CaAl2Se2S2 (P-4)

CaAl2Se2S2 was modelled from MgAl2Se4 (I-4) by making a 2 + 2 superlattice of Se and S (001) planes, then replacing Mg by Ca.

Structure relaxed by HSE06 in the program VASP. Relaxed separately: r2SCAN (VASP) and the machine-learned potential PET-OMat-S.

Computing times, on virtual CPUs of a shared AMD EPYC server
Method | k-points | One run
HSE06 (VASP) | 3×3×2 | 7.1 min on 6 CPUs
r2SCAN (VASP) | 4×4×2 | 3.2 min on 2 CPUs
TASK (VASP) | 4×4×2 | 7.6 min on 2 CPUs
SCAN0 (VASP) | 3×3×1 | 3.6 min on 2 CPUs
PET-OMat-S | n/a | under 1 s on 1 CPU
One run is the wall time to compute the 14-atom cell from scratch, at fixed geometry with those k-points, plus any analysis of its bands, orbitals and charges, which differs between methods. Semilocal runs correct the energies, forces and stresses of HSE06 (VASP) for a coarse k-mesh, and a single run's time leaves them out.

The cell's proportions changed by 45% as it relaxed. A machine-learned potential finds that this structure, once disturbed, distorts and gains at least 6 meV per atom. The formation energy's elemental references include the S8 molecule. The HSE06 k-mesh is coarse, which can put its gap about 0.05 eV off.

{"space_group": "P-4 (No. 81)", "abc_angstrom": [6.38, 6.38, 8.705], "angles": [90, 90, 90], "sites": [["Ca", "1a", 0, 0, 0], ["Ca", "1d", 0.5, 0.5, 0.5], ["Al", "1c", 0.5, 0.5, 0], ["Al", "1b", 0, 0, 0.5], ["Al", "2g", 0, 0.5, 0.2642], ["S", "4h", 0.1892, 0.2385, 0.3668], ["Se", "4h", 0.2754, 0.7068, 0.1559]]}

Property | HSE06 | r2SCAN | PET-OMat-S
Band gap (eV) | 4.57 | 4.20 | n/a
Formation energy (eV/atom) | −1.414 | −1.478 | −1.270
Volume per atom (Å³) | 25.31 | 25.03 | 26.05
Harmonic-mean electron mass (m_e) | 0.275 | 0.316 | n/a

In HSE06 the gap is nearly direct; the conduction edge is mainly Se s, S s and Al s.

At 0 K, PET-OMat-S finds it unstable, with imaginary vibration at the zone centre (down to 31i cm⁻¹).